Relaxed structures: FeCl2

In FeCl2, every Cl atom was replaced by Br or I. Each began in the structure of FeCl2, and the atoms and the lattice relaxed within its symmetry.

FeBr2 (P-3m1), held on the lattice of FeCl2, spin-polarized, relaxed in rev-vdW-DF2 (VASP):
{"group": "P-3m1", "cell": {"a": 3.472, "c": 5.819}, "sites": [["Br", "2d", "1/3", "2/3", 0.2353], ["Fe", "1b", 0, 0, 0.5]]}
